Relaxed structures: RuPd3

In RuPd3, every Pd atom was replaced by Ni or Pt. Each began in the structure of RuPd3, and the atoms and the lattice relaxed within its symmetry.

RuPd3 (Pm-3m), relaxed in LDA (GPAW):
{"group": "Pm-3m", "cell": {"a": 3.813}, "sites": [["Pd", "3c", 0, 0.5, 0.5], ["Ru", "1a", 0, 0, 0]]}

RuPd3 (Pm-3m), relaxed in OFR2 (VASP):
{"group": "Pm-3m", "cell": {"a": 3.851}, "sites": [["Pd", "3c", 0, 0.5, 0.5], ["Ru", "1a", 0, 0, 0]]}

RuPd3 (Pm-3m), relaxed in WC (SIESTA):
{"group": "Pm-3m", "cell": {"a": 3.853}, "sites": [["Pd", "3c", 0, 0.5, 0.5], ["Ru", "1a", 0, 0, 0]]}

RuNi3 (Pm-3m), relaxed in PBEsol (VASP):
{"group": "Pm-3m", "cell": {"a": 3.546}, "sites": [["Ni", "3c", 0, 0.5, 0.5], ["Ru", "1a", 0, 0, 0]]}

RuNi3 (Pm-3m), relaxed in LDA (GPAW):
{"group": "Pm-3m", "cell": {"a": 3.511}, "sites": [["Ni", "3c", 0, 0.5, 0.5], ["Ru", "1a", 0, 0, 0]]}

RuNi3 (Pm-3m), relaxed in OFR2 (VASP):
{"group": "Pm-3m", "cell": {"a": 3.549}, "sites": [["Ni", "3c", 0, 0.5, 0.5], ["Ru", "1a", 0, 0, 0]]}

RuNi3 (Pm-3m), relaxed in WC (SIESTA):
{"group": "Pm-3m", "cell": {"a": 3.551}, "sites": [["Ni", "3c", 0, 0.5, 0.5], ["Ru", "1a", 0, 0, 0]]}

RuPt3 (Pm-3m), relaxed in r2SCAN (VASP):
{"group": "Pm-3m", "cell": {"a": 3.904}, "sites": [["Pt", "3c", 0, 0.5, 0.5], ["Ru", "1a", 0, 0, 0]]}

RuPt3 (Pm-3m), relaxed in OFR2 (VASP):
{"group": "Pm-3m", "cell": {"a": 3.886}, "sites": [["Pt", "3c", 0, 0.5, 0.5], ["Ru", "1a", 0, 0, 0]]}

RuPt3 (Pm-3m), relaxed in WC (SIESTA):
{"group": "Pm-3m", "cell": {"a": 3.887}, "sites": [["Pt", "3c", 0, 0.5, 0.5], ["Ru", "1a", 0, 0, 0]]}

RuNi3 (Pm-3m), held on the lattice of RuPd3, spin-polarized, relaxed in r2SCAN (VASP):
{"group": "Pm-3m", "cell": {"a": 3.877}, "sites": [["Ni", "3c", 0, 0.5, 0.5], ["Ru", "1a", 0, 0, 0]]}

RuNi3 (Pm-3m), held on the lattice of RuPd3, spin-polarized, relaxed in PBEsol (VASP):
{"group": "Pm-3m", "cell": {"a": 3.844}, "sites": [["Ni", "3c", 0, 0.5, 0.5], ["Ru", "1a", 0, 0, 0]]}

RuNi3 (Pm-3m), held on the lattice of RuPd3, spin-polarized, relaxed in OFR2 (VASP):
{"group": "Pm-3m", "cell": {"a": 3.851}, "sites": [["Ni", "3c", 0, 0.5, 0.5], ["Ru", "1a", 0, 0, 0]]}

RuNi3 (Pm-3m), held on the lattice of RuPd3, spin-polarized, relaxed in WC (SIESTA):
{"group": "Pm-3m", "cell": {"a": 3.852}, "sites": [["Ni", "3c", 0, 0.5, 0.5], ["Ru", "1a", 0, 0, 0]]}
